Relaxed structures: Mo2Se3Te

Sheets with different numbers of (001) layers were taken from layered Mo2Se3Te, stacked as in the bulk. Indices refer to the conventional cell of the ordered crystal (P2/m). On the hexagonal axes of the simpler crystal in which Se and Te aren't told apart, (001) is of the type {0001}. Each sheet stands free in vacuum, and its atoms and in-plane lattice relaxed.

Mo2Se3Te (P2/m), relaxed in rev-vdW-DF2 (Quantum ESPRESSO):
{"group": "P2/m", "cell": {"a": 5.811, "b": 3.363, "c": 13.411, "beta": 91.0}, "sites": [["Mo", "2m", 0.3472, 0, 0.7405], ["Mo", "2n", 0.161, 0.5, 0.2587], ["Se", "2m", 0.3192, 0, 0.1355], ["Se", "2m", 0.3272, 0, 0.3835], ["Se", "2n", 0.1705, 0.5, 0.6196], ["Te", "2n", 0.1828, 0.5, 0.8827]]}

Mo2Se3Te (P2/m), relaxed in r2SCAN+D3(BJ) (VASP):
{"group": "P2/m", "cell": {"a": 5.807, "b": 3.36, "c": 13.357, "beta": 91.02}, "sites": [["Mo", "2m", 0.3469, 0, 0.7404], ["Mo", "2n", 0.1611, 0.5, 0.2589], ["Se", "2m", 0.3192, 0, 0.1363], ["Se", "2m", 0.3274, 0, 0.383], ["Se", "2n", 0.1701, 0.5, 0.62], ["Te", "2n", 0.1826, 0.5, 0.8809]]}

A sheet of Mo2Se3Te (P2/m), 1 layer, relaxed in HSE06+D3 (VASP):
6
Lattice="3.3199 0 0 0 5.7388 0 0 0 16.5634" pbc="T T F"
Te 1.66 4.673 6.523
Se 0 1.8 6.753
Mo 1.66 0.867 8.39
Mo 0 3.693 8.393
Se 0 1.796 10.042
Se 1.66 4.675 10.002

A sheet of Mo2Se3Te (P2/m), 1 layer, relaxed in rev-vdW-DF2 (Quantum ESPRESSO):
6
Lattice="3.3592 0 0 0 5.8051 0 0 0 16.5634" pbc="T T F"
Te 1.68 4.727 6.494
Se 0 1.822 6.739
Mo 1.68 0.879 8.392
Mo 0 3.733 8.396
Se 1.68 4.728 10.019
Se 0 1.817 10.063

A sheet of Mo2Se3Te (P2/m), 1 layer, relaxed in r2SCAN+D3(BJ) (VASP):
6
Lattice="3.3615 0 0 0 5.8117 0 0 0 16.5634" pbc="T T F"
Te 1.681 4.733 6.517
Se 0 1.823 6.75
Mo 1.681 0.879 8.391
Mo 0 3.738 8.393
Se 0 1.818 10.048
Se 1.681 4.735 10.004

A sheet of Mo2Se3Te (P2/m), 2 layers, relaxed in HSE06+D3 (VASP):
12
Lattice="3.3194 0 0 0 5.7379 0 0 0 23.2258" pbc="T T F"
Te 1.66 4.67 6.49
Se 0 1.798 6.719
Mo 1.66 0.865 8.356
Mo 0 3.69 8.358
Se 0 1.793 10.006
Se 1.66 4.672 9.967
Se 0 3.727 13.22
Se 1.66 0.848 13.259
Mo 0 1.83 14.868
Mo 1.66 4.655 14.87
Se 0 3.722 16.507
Te 1.66 0.85 16.736

A sheet of Mo2Se3Te (P2/m), 2 layers, relaxed in rev-vdW-DF2 (Quantum ESPRESSO):
12
Lattice="3.3611 0 0 0 5.8084 0 0 0 23.2258" pbc="T T F"
Te 1.681 4.728 6.478
Se 0 1.822 6.722
Mo 1.681 0.879 8.374
Mo 0 3.733 8.379
Se 0 1.816 10.047
Se 1.681 4.73 10.004
Se 1.681 0.858 13.222
Se 0 3.772 13.179
Mo 0 1.855 14.847
Mo 1.681 4.709 14.851
Se 0 3.766 16.504
Te 1.681 0.86 16.748

A sheet of Mo2Se3Te (P2/m), 2 layers, relaxed in r2SCAN+D3(BJ) (VASP):
12
Lattice="3.3605 0 0 0 5.8099 0 0 0 23.2258" pbc="T T F"
Te 1.68 4.731 6.512
Se 0 1.823 6.744
Mo 1.68 0.879 8.384
Mo 0 3.736 8.387
Se 0 1.817 10.041
Se 1.68 4.734 9.997
Se 1.68 0.856 13.228
Se 0 3.772 13.185
Mo 0 1.853 14.839
Mo 1.68 4.71 14.842
Se 0 3.766 16.482
Te 1.68 0.858 16.714

A sheet of Mo2Se3Te (P2/m), 3 layers, relaxed in HSE06+D3 (VASP):
18
Lattice="3.3187 0 0 0 5.7362 0 0 0 29.9246" pbc="T T F"
Te 1.659 4.675 6.466
Se 0 1.804 6.694
Mo 1.659 0.871 8.332
Mo 0 3.695 8.334
Se 1.659 4.677 9.943
Se 0 1.799 9.982
Se 1.659 0.838 13.22
Se 0 3.72 13.183
Mo 0 1.822 14.827
Mo 1.659 4.647 14.834
Se 0 3.711 16.469
Te 1.659 0.847 16.696
Te 1.659 4.45 19.948
Se 0 1.585 20.175
Mo 1.659 0.65 21.812
Mo 0 3.475 21.818
Se 1.659 4.458 23.426
Se 0 1.577 23.464

A sheet of Mo2Se3Te (P2/m), 3 layers, relaxed in rev-vdW-DF2 (Quantum ESPRESSO):
18
Lattice="3.3615 0 0 0 5.8082 0 0 0 29.9246" pbc="T T F"
Te 1.681 4.734 6.458
Se 0 1.827 6.702
Mo 1.681 0.884 8.355
Mo 0 3.738 8.359
Se 0 1.821 10.027
Se 1.681 4.735 9.983
Se 1.681 0.857 13.2
Se 0 3.775 13.159
Mo 0 1.854 14.822
Mo 1.681 4.711 14.832
Se 0 3.764 16.485
Te 1.681 0.867 16.73
Te 1.681 4.497 19.893
Se 0 1.599 20.139
Mo 1.681 0.652 21.792
Mo 0 3.509 21.802
Se 1.681 4.506 23.422
Se 0 1.589 23.463

A sheet of Mo2Se3Te (P2/m), 3 layers, relaxed in r2SCAN+D3(BJ) (VASP):
18
Lattice="3.3598 0 0 0 5.808 0 0 0 29.9246" pbc="T T F"
Te 1.68 4.734 6.495
Se 0 1.827 6.727
Mo 1.68 0.884 8.367
Mo 0 3.74 8.37
Se 0 1.821 10.024
Se 1.68 4.737 9.981
Se 1.68 0.854 13.214
Se 0 3.773 13.174
Mo 0 1.852 14.823
Mo 1.68 4.71 14.831
Se 0 3.762 16.47
Te 1.68 0.864 16.7
Te 1.68 4.498 19.908
Se 0 1.599 20.14
Mo 1.68 0.652 21.779
Mo 0 3.51 21.787
Se 0 1.589 23.437
Se 1.68 4.507 23.396
